Relaxed structures: InGa3BP5

Biaxial strain was applied to InGa3BP5 in the (11-20) plane. Positive strain is tensile. Indices refer to the conventional cell of the ordered crystal (R3m). The atoms and the rest of the lattice relaxed, so that the only stress is the imposed one.

InGa3BP5 (R3m), relaxed in PBEsol (VASP):
{"group": "R3m", "cell": {"a": 3.78, "c": 46.898}, "sites": [["B", "3a", 0, 0, 0.4008], ["Ga", "3a", 0, 0, 0.0048], ["Ga", "3a", 0, 0, 0.6041], ["Ga", "3a", 0, 0, 0.7933], ["In", "3a", 0, 0, 0.1996], ["P", "3a", 0, 0, 0.0549], ["P", "3a", 0, 0, 0.2532], ["P", "3a", 0, 0, 0.4424], ["P", "3a", 0, 0, 0.654], ["P", "3a", 0, 0, 0.8428]]}

InGa3BP5 (R3m), -0.75% biaxial strain in the (11-20) plane, relaxed in HSE06 (VASP):
{"group": "Cm", "cell": {"a": 6.523, "b": 3.811, "c": 15.714, "beta": 97.95}, "sites": [["B", "2a", 0.1005, 0.5, 0.7973], ["Ga", "2a", 0.2059, 0, 0.6201], ["Ga", "2a", 0.3956, 0, 0.1882], ["Ga", "2a", 0.4943, 0.5, 0.9859], ["In", "2a", 0.2996, 0.5, 0.4018], ["P", "2a", 0.0579, 0.5, 0.6723], ["P", "2a", 0.1578, 0, 0.4709], ["P", "2a", 0.2476, 0.5, 0.2404], ["P", "2a", 0.3462, 0, 0.0379], ["P", "2a", 0.4447, 0.5, 0.8353]]}

InGa3BP5 (R3m), -0.75% biaxial strain in the (11-20) plane, relaxed in PBEsol (VASP):
{"group": "Cm", "cell": {"a": 6.499, "b": 3.8, "c": 15.666, "beta": 97.95}, "sites": [["B", "2a", 0.1007, 0.5, 0.798], ["Ga", "2a", 0.206, 0, 0.6202], ["Ga", "2a", 0.3955, 0, 0.1879], ["Ga", "2a", 0.4941, 0.5, 0.9858], ["In", "2a", 0.2994, 0.5, 0.4013], ["P", "2a", 0.0581, 0.5, 0.6726], ["P", "2a", 0.1582, 0, 0.4714], ["P", "2a", 0.2476, 0.5, 0.2401], ["P", "2a", 0.3461, 0, 0.0377], ["P", "2a", 0.4443, 0.5, 0.8352]]}

InGa3BP5 (R3m), -0.75% biaxial strain in the (11-20) plane, relaxed in r2SCAN (VASP):
{"group": "Cm", "cell": {"a": 6.529, "b": 3.817, "c": 15.701, "beta": 97.97}, "sites": [["B", "2a", 0.1006, 0.5, 0.7973], ["Ga", "2a", 0.2054, 0, 0.62], ["Ga", "2a", 0.3959, 0, 0.188], ["Ga", "2a", 0.4945, 0.5, 0.9863], ["In", "2a", 0.2996, 0.5, 0.4016], ["P", "2a", 0.0574, 0.5, 0.6721], ["P", "2a", 0.158, 0, 0.4711], ["P", "2a", 0.2478, 0.5, 0.24], ["P", "2a", 0.3463, 0, 0.0378], ["P", "2a", 0.4445, 0.5, 0.8358]]}

InGa3BP5 (R3m), -1.5% biaxial strain in the (11-20) plane, relaxed in HSE06 (VASP):
{"group": "Cm", "cell": {"a": 6.474, "b": 3.831, "c": 15.595, "beta": 97.95}, "sites": [["B", "2a", 0.1018, 0.5, 0.7976], ["Ga", "2a", 0.2045, 0, 0.6202], ["Ga", "2a", 0.3956, 0, 0.1884], ["Ga", "2a", 0.4934, 0.5, 0.9862], ["In", "2a", 0.2983, 0.5, 0.4018], ["P", "2a", 0.0577, 0.5, 0.672], ["P", "2a", 0.1586, 0, 0.4707], ["P", "2a", 0.2489, 0.5, 0.2402], ["P", "2a", 0.3466, 0, 0.0377], ["P", "2a", 0.4445, 0.5, 0.8352]]}

InGa3BP5 (R3m), -1.5% biaxial strain in the (11-20) plane, relaxed in PBEsol (VASP):
{"group": "Cm", "cell": {"a": 6.449, "b": 3.822, "c": 15.547, "beta": 97.95}, "sites": [["B", "2a", 0.1019, 0.5, 0.7984], ["Ga", "2a", 0.2048, 0, 0.6205], ["Ga", "2a", 0.3952, 0, 0.188], ["Ga", "2a", 0.4933, 0.5, 0.986], ["In", "2a", 0.2981, 0.5, 0.4013], ["P", "2a", 0.0584, 0.5, 0.6724], ["P", "2a", 0.159, 0, 0.4712], ["P", "2a", 0.2488, 0.5, 0.2398], ["P", "2a", 0.3467, 0, 0.0375], ["P", "2a", 0.4437, 0.5, 0.835]]}

InGa3BP5 (R3m), -1.5% biaxial strain in the (11-20) plane, relaxed in r2SCAN (VASP):
{"group": "Cm", "cell": {"a": 6.479, "b": 3.837, "c": 15.583, "beta": 97.97}, "sites": [["B", "2a", 0.1021, 0.5, 0.7975], ["Ga", "2a", 0.2045, 0, 0.6201], ["Ga", "2a", 0.3957, 0, 0.1883], ["Ga", "2a", 0.4936, 0.5, 0.9864], ["In", "2a", 0.2981, 0.5, 0.4017], ["P", "2a", 0.0578, 0.5, 0.6718], ["P", "2a", 0.1586, 0, 0.4709], ["P", "2a", 0.2489, 0.5, 0.2398], ["P", "2a", 0.3467, 0, 0.0377], ["P", "2a", 0.4439, 0.5, 0.8357]]}

InGa3BP5 (R3m), -2.25% biaxial strain in the (11-20) plane, relaxed in PBEsol (VASP):
{"group": "Cm", "cell": {"a": 6.4, "b": 3.844, "c": 15.429, "beta": 97.95}, "sites": [["B", "2a", 0.1029, 0.5, 0.7988], ["Ga", "2a", 0.2029, 0, 0.6208], ["Ga", "2a", 0.3953, 0, 0.1881], ["Ga", "2a", 0.4927, 0.5, 0.9862], ["In", "2a", 0.2967, 0.5, 0.4013], ["P", "2a", 0.058, 0.5, 0.6723], ["P", "2a", 0.16, 0, 0.4711], ["P", "2a", 0.2504, 0.5, 0.2394], ["P", "2a", 0.3476, 0, 0.0372], ["P", "2a", 0.4435, 0.5, 0.8349]]}

InGa3BP5 (R3m), -2.25% biaxial strain in the (11-20) plane, relaxed in r2SCAN (VASP):
{"group": "Cm", "cell": {"a": 6.43, "b": 3.859, "c": 15.464, "beta": 97.97}, "sites": [["B", "2a", 0.1038, 0.5, 0.7978], ["Ga", "2a", 0.2039, 0, 0.6203], ["Ga", "2a", 0.3951, 0, 0.1885], ["Ga", "2a", 0.4921, 0.5, 0.9867], ["In", "2a", 0.2968, 0.5, 0.4017], ["P", "2a", 0.0586, 0.5, 0.6716], ["P", "2a", 0.1595, 0, 0.4707], ["P", "2a", 0.2498, 0.5, 0.2395], ["P", "2a", 0.3466, 0, 0.0375], ["P", "2a", 0.4438, 0.5, 0.8356]]}

InGa3BP5 (R3m), -2.25% biaxial strain in the (11-20) plane, other dimensions held, relaxed in HSE06 (VASP):
{"group": "Cm", "cell": {"a": 6.424, "b": 3.795, "c": 15.476, "beta": 97.95}, "sites": [["B", "2a", 0.1015, 0.5, 0.7982], ["Ga", "2a", 0.2041, 0, 0.6203], ["Ga", "2a", 0.3957, 0, 0.1881], ["Ga", "2a", 0.4937, 0.5, 0.986], ["In", "2a", 0.2984, 0.5, 0.4013], ["P", "2a", 0.0574, 0.5, 0.6722], ["P", "2a", 0.1587, 0, 0.471], ["P", "2a", 0.2489, 0.5, 0.24], ["P", "2a", 0.3469, 0, 0.0376], ["P", "2a", 0.4447, 0.5, 0.8352]]}

InGa3BP5 (R3m), -2.25% biaxial strain in the (11-20) plane, other dimensions held, relaxed in PBEsol (VASP):
{"group": "Cm", "cell": {"a": 6.4, "b": 3.78, "c": 15.429, "beta": 97.95}, "sites": [["B", "2a", 0.1014, 0.5, 0.7989], ["Ga", "2a", 0.2046, 0, 0.6206], ["Ga", "2a", 0.3955, 0, 0.1878], ["Ga", "2a", 0.4938, 0.5, 0.9858], ["In", "2a", 0.2981, 0.5, 0.4009], ["P", "2a", 0.058, 0.5, 0.6726], ["P", "2a", 0.1588, 0, 0.4715], ["P", "2a", 0.2489, 0.5, 0.2396], ["P", "2a", 0.347, 0, 0.0374], ["P", "2a", 0.4441, 0.5, 0.835]]}

InGa3BP5 (R3m), -2.25% biaxial strain in the (11-20) plane, other dimensions held, relaxed in r2SCAN (VASP):
{"group": "Cm", "cell": {"a": 6.43, "b": 3.798, "c": 15.464, "beta": 97.97}, "sites": [["B", "2a", 0.1015, 0.5, 0.7981], ["Ga", "2a", 0.2042, 0, 0.6202], ["Ga", "2a", 0.3961, 0, 0.1881], ["Ga", "2a", 0.4942, 0.5, 0.9863], ["In", "2a", 0.2979, 0.5, 0.4012], ["P", "2a", 0.0574, 0.5, 0.672], ["P", "2a", 0.1583, 0, 0.4712], ["P", "2a", 0.2491, 0.5, 0.2396], ["P", "2a", 0.3472, 0, 0.0376], ["P", "2a", 0.4442, 0.5, 0.8356]]}
